Relaxed structures: Sn4SiGe3

A uniaxial stress strained Sn4SiGe3 along [0001]. Positive strain is tensile. Indices refer to the conventional cell of the ordered crystal (R3m). The atoms and the rest of the lattice relaxed, so that the only stress is the imposed one.

Sn4SiGe3 (R3m), relaxed in LAK (VASP):
{"group": "R3m", "cell": {"a": 4.394, "c": 43.396}, "sites": [["Ge", "3a", 0, 0, 0.0053], ["Ge", "3a", 0, 0, 0.4371], ["Ge", "3a", 0, 0, 0.495], ["Si", "3a", 0, 0, 0.6883], ["Sn", "3a", 0, 0, 0.1828], ["Sn", "3a", 0, 0, 0.2494], ["Sn", "3a", 0, 0, 0.7493], ["Sn", "3a", 0, 0, 0.9428]]}

Sn4SiGe3 (R3m), -1.5% uniaxial strain along [0001], relaxed in r2SCAN (VASP):
{"group": "R3m", "cell": {"a": 4.321, "c": 41.913}, "sites": [["Ge", "3a", 0, 0, 0.5047], ["Ge", "3a", 0, 0, 0.563], ["Ge", "3a", 0, 0, 0.9945], ["Si", "3a", 0, 0, 0.3122], ["Sn", "3a", 0, 0, 0.0573], ["Sn", "3a", 0, 0, 0.2504], ["Sn", "3a", 0, 0, 0.7506], ["Sn", "3a", 0, 0, 0.8174]]}

Sn4SiGe3 (R3m), -1.5% uniaxial strain along [0001], relaxed in PBEsol (VASP):
{"group": "R3m", "cell": {"a": 4.304, "c": 41.902}, "sites": [["Ge", "3a", 0, 0, 0.5048], ["Ge", "3a", 0, 0, 0.5631], ["Ge", "3a", 0, 0, 0.994], ["Si", "3a", 0, 0, 0.3123], ["Sn", "3a", 0, 0, 0.0568], ["Sn", "3a", 0, 0, 0.2505], ["Sn", "3a", 0, 0, 0.7509], ["Sn", "3a", 0, 0, 0.8175]]}

Sn4SiGe3 (R3m), -0.75% uniaxial strain along [0001], relaxed in r2SCAN (VASP):
{"group": "R3m", "cell": {"a": 4.313, "c": 42.232}, "sites": [["Ge", "3a", 0, 0, 0.5049], ["Ge", "3a", 0, 0, 0.5629], ["Ge", "3a", 0, 0, 0.9946], ["Si", "3a", 0, 0, 0.312], ["Sn", "3a", 0, 0, 0.0572], ["Sn", "3a", 0, 0, 0.2505], ["Sn", "3a", 0, 0, 0.7507], ["Sn", "3a", 0, 0, 0.8173]]}

Sn4SiGe3 (R3m), -0.75% uniaxial strain along [0001], relaxed in PBEsol (VASP):
{"group": "R3m", "cell": {"a": 4.295, "c": 42.221}, "sites": [["Ge", "3a", 0, 0, 0.0058], ["Ge", "3a", 0, 0, 0.437], ["Ge", "3a", 0, 0, 0.495], ["Si", "3a", 0, 0, 0.6879], ["Sn", "3a", 0, 0, 0.1826], ["Sn", "3a", 0, 0, 0.249], ["Sn", "3a", 0, 0, 0.7493], ["Sn", "3a", 0, 0, 0.9433]]}

Sn4SiGe3 (R3m), +0.75% uniaxial strain along [0001], relaxed in r2SCAN (VASP):
{"group": "R3m", "cell": {"a": 4.299, "c": 42.87}, "sites": [["Ge", "3a", 0, 0, 0.5051], ["Ge", "3a", 0, 0, 0.5627], ["Ge", "3a", 0, 0, 0.9947], ["Si", "3a", 0, 0, 0.3118], ["Sn", "3a", 0, 0, 0.0569], ["Sn", "3a", 0, 0, 0.2507], ["Sn", "3a", 0, 0, 0.751], ["Sn", "3a", 0, 0, 0.8171]]}

Sn4SiGe3 (R3m), +0.75% uniaxial strain along [0001], relaxed in PBEsol (VASP):
{"group": "R3m", "cell": {"a": 4.278, "c": 42.86}, "sites": [["Ge", "3a", 0, 0, 0.5053], ["Ge", "3a", 0, 0, 0.5628], ["Ge", "3a", 0, 0, 0.9943], ["Si", "3a", 0, 0, 0.3119], ["Sn", "3a", 0, 0, 0.0564], ["Sn", "3a", 0, 0, 0.2509], ["Sn", "3a", 0, 0, 0.7513], ["Sn", "3a", 0, 0, 0.8171]]}

Sn4SiGe3 (R3m), +1.5% uniaxial strain along [0001], relaxed in r2SCAN (VASP):
{"group": "R3m", "cell": {"a": 4.292, "c": 43.189}, "sites": [["Ge", "3a", 0, 0, 0.5052], ["Ge", "3a", 0, 0, 0.5626], ["Ge", "3a", 0, 0, 0.9948], ["Si", "3a", 0, 0, 0.3117], ["Sn", "3a", 0, 0, 0.0568], ["Sn", "3a", 0, 0, 0.2508], ["Sn", "3a", 0, 0, 0.7511], ["Sn", "3a", 0, 0, 0.8171]]}

Sn4SiGe3 (R3m), +1.5% uniaxial strain along [0001], relaxed in PBEsol (VASP):
{"group": "R3m", "cell": {"a": 4.271, "c": 43.179}, "sites": [["Ge", "3a", 0, 0, 0.0056], ["Ge", "3a", 0, 0, 0.4373], ["Ge", "3a", 0, 0, 0.4946], ["Si", "3a", 0, 0, 0.6883], ["Sn", "3a", 0, 0, 0.1829], ["Sn", "3a", 0, 0, 0.2486], ["Sn", "3a", 0, 0, 0.749], ["Sn", "3a", 0, 0, 0.9437]]}

Sn4SiGe3 (R3m), +1.5% uniaxial strain along [0001], relaxed in LAK (VASP):
{"group": "R3m", "cell": {"a": 4.383, "c": 44.05}, "sites": [["Ge", "3a", 0, 0, 0.0052], ["Ge", "3a", 0, 0, 0.4373], ["Ge", "3a", 0, 0, 0.4947], ["Si", "3a", 0, 0, 0.6885], ["Sn", "3a", 0, 0, 0.1829], ["Sn", "3a", 0, 0, 0.2492], ["Sn", "3a", 0, 0, 0.7492], ["Sn", "3a", 0, 0, 0.9431]]}

Sn4SiGe3 (R3m), +1.5% uniaxial strain along [0001], other dimensions held, relaxed in r2SCAN (VASP):
{"group": "R3m", "cell": {"a": 4.306, "c": 43.189}, "sites": [["Ge", "3a", 0, 0, 0.0052], ["Ge", "3a", 0, 0, 0.4374], ["Ge", "3a", 0, 0, 0.4948], ["Si", "3a", 0, 0, 0.6883], ["Sn", "3a", 0, 0, 0.1829], ["Sn", "3a", 0, 0, 0.249], ["Sn", "3a", 0, 0, 0.7493], ["Sn", "3a", 0, 0, 0.9432]]}

Sn4SiGe3 (R3m), +1.5% uniaxial strain along [0001], other dimensions held, relaxed in PBEsol (VASP):
{"group": "R3m", "cell": {"a": 4.287, "c": 43.179}, "sites": [["Ge", "3a", 0, 0, 0.0056], ["Ge", "3a", 0, 0, 0.4373], ["Ge", "3a", 0, 0, 0.4947], ["Si", "3a", 0, 0, 0.6882], ["Sn", "3a", 0, 0, 0.1829], ["Sn", "3a", 0, 0, 0.2487], ["Sn", "3a", 0, 0, 0.749], ["Sn", "3a", 0, 0, 0.9436]]}
